Crystal record: Mg5CdTe5Se (P31m)

This crystal was modelled from CdSe (P63mc) by replacing 83.3% of the Se by Te in an ordered pattern, then replacing 83.3% of the Cd by Mg in an ordered pattern.

Method
The geometry is from PBE (VASP, 450 eV cutoff) under symmetry constraints. Single-point runs followed with the hybrid PBE0@PBE (GPAW). Values from the machine-learned potential PET-OMat-S follow a separate relaxation.

Computing times, on virtual CPUs of a shared server
Method | k-points | One run
PBE (VASP) | 3×4×4 | not given
PBE0@PBE (GPAW) | 2×2×2 | 95 s on 4 CPUs
PET-OMat-S | n/a | under 1 s on 1 CPU
One run is the wall time to compute the 12-atom cell from scratch, at fixed geometry with those k-points, plus any analysis of its bands, orbitals and charges, which differs between methods.

Spin-orbit coupling is left out of the properties listed below, though the crystal holds Te.

Structure
The crystal is trigonal (P31m). Its primitive cell in POSCAR format:
Mg5CdTe5Se
1.0
0 0 7.4316
3.9479 6.838 0
-7.8959 0 0
Te Se Mg Cd
5 1 5 1
Direct
0.8727 0 0.6667
0.8727 0.3333 0.3333
0.8727 0.6667 0
0.3777 0.3333 0
0.3777 0 0.3333
0.3853 0.6667 0.6667
0.4926 0.9826 0.6667
0.4926 0.3508 0.3508
0.4926 0.6667 0.9826
0.9996 0.3333 0
0.9996 0 0.3333
0.0193 0.6667 0.6667

Properties
Property | Method and value
Band gap (eV) | PBE gives 1.97, PBE0@PBE gives 3.42
Formation energy (eV/atom) | PBE gives −0.854, PET-OMat-S gives −0.859
Volume per atom (Å³) | PBE gives 33.44, PET-OMat-S gives 33.50
Bulk modulus (GPa) | PET-OMat-S gives 36

In PBE the gap is direct in this ordered cell; the valence edge is mainly Te p; the conduction edge is mainly Te s and Mg s. Local-orbital PBE in the program CP2K has no result, as it failed a test of convergence.

Stability
At 0 K, PET-OMat-S finds no imaginary vibration at the zone centre. Its PBE energy of mixing from Cd6Te5Se and Mg6Te5Se in the P31m structure is +5 meV/atom.